Relaxed structures: Sc2MoSi2

Films of Sc2MoSi2 with (100) faces were cut to different thicknesses. Each has the bulk's composition, and bare surfaces. Indices refer to the conventional cell of the ordered crystal (P4/mbm). The in-plane lattice was held at the bulk's, and all atoms relaxed.

The (100) surface of Sc2MoSi2 (P4/mbm), 6.7 Å film, relaxed in r2SCAN:
10
Lattice="6.6831 0 0 0 3.8438 0 0 0 18.6713" pbc="T T F"
Sc 4.655 0 6.619
Si 2.465 1.922 6.751
Mo 0.053 1.922 7.72
Si 4.126 1.922 8.5
Sc 2.067 0 8.772
Sc 5.408 0 9.9
Si 0.785 1.922 10.171
Mo 3.394 1.922 10.951
Si 5.807 1.922 11.92
Sc 1.313 0 12.052

The (100) surface of Sc2MoSi2 (P4/mbm), 6.7 Å film, relaxed in PBEsol:
10
Lattice="6.6498 0 0 0 3.7802 0 0 0 18.6713" pbc="T T F"
Sc 4.66 0 6.62
Si 2.431 1.89 6.757
Mo 0.035 1.89 7.747
Si 4.115 1.89 8.496
Sc 2.059 0 8.777
Sc 5.384 0 9.894
Si 0.79 1.89 10.175
Mo 3.36 1.89 10.924
Si 5.756 1.89 11.914
Sc 1.335 0 12.051

The (100) surface of Sc2MoSi2 (P4/mbm), 10.0 Å film, relaxed in r2SCAN:
15
Lattice="6.6831 0 0 0 3.8438 0 0 0 21.9968" pbc="T T F"
Sc 4.681 0 6.61
Si 2.524 1.922 6.733
Mo 0.103 1.922 7.725
Si 4.183 1.922 8.483
Sc 2.134 0 8.762
Sc 5.472 0 9.818
Si 0.85 1.922 10.138
Mo 3.342 1.922 10.998
Si 5.833 1.922 11.859
Sc 1.211 0 12.178
Sc 4.549 0 13.235
Si 2.5 1.922 13.514
Mo 6.58 1.922 14.272
Si 4.159 1.922 15.264
Sc 2.002 0 15.387

The (100) surface of Sc2MoSi2 (P4/mbm), 10.0 Å film, relaxed in PBEsol:
15
Lattice="6.6498 0 0 0 3.7802 0 0 0 21.9968" pbc="T T F"
Sc 4.683 0 6.619
Si 2.488 1.89 6.743
Mo 0.086 1.89 7.75
Si 4.162 1.89 8.493
Sc 2.129 0 8.774
Sc 5.45 0 9.823
Si 0.854 1.89 10.142
Mo 3.325 1.89 10.998
Si 5.796 1.89 11.855
Sc 1.2 0 12.174
Sc 4.521 0 13.222
Si 2.488 1.89 13.504
Mo 6.563 1.89 14.247
Si 4.162 1.89 15.254
Sc 1.967 0 15.378

The (100) surface of Sc2MoSi2 (P4/mbm), 13.3 Å film, relaxed in r2SCAN:
20
Lattice="6.6831 0 0 0 3.8438 0 0 0 25.3223" pbc="T T F"
Sc 4.662 0 6.603
Si 2.496 1.922 6.724
Mo 0.081 1.922 7.713
Si 4.161 1.922 8.472
Sc 2.114 0 8.761
Sc 5.457 0 9.81
Si 0.823 1.922 10.129
Mo 3.318 1.922 10.997
Si 5.802 1.922 11.846
Sc 1.161 0 12.177
Sc 4.503 0 13.145
Si 2.46 1.922 13.477
Mo 6.659 1.922 14.325
Si 4.164 1.922 15.193
Sc 2.116 0 15.512
Sc 5.455 0 16.561
Si 0.819 1.922 16.851
Mo 3.423 1.922 17.609
Si 5.837 1.922 18.598
Sc 1.32 0 18.72

The (100) surface of Sc2MoSi2 (P4/mbm), 13.3 Å film, relaxed in PBEsol:
20
Lattice="6.6498 0 0 0 3.7802 0 0 0 25.3223" pbc="T T F"
Sc 4.662 0 6.621
Si 2.463 1.89 6.74
Mo 0.065 1.89 7.747
Si 4.141 1.89 8.492
Sc 2.107 0 8.776
Sc 5.436 0 9.823
Si 0.828 1.89 10.141
Mo 3.303 1.89 11.004
Si 5.769 1.89 11.853
Sc 1.151 0 12.174
Sc 4.475 0 13.149
Si 2.444 1.89 13.469
Mo 6.628 1.89 14.318
Si 4.153 1.89 15.181
Sc 2.111 0 15.499
Sc 5.432 0 16.546
Si 0.816 1.89 16.83
Mo 3.39 1.89 17.575
Si 5.788 1.89 18.582
Sc 1.337 0 18.701
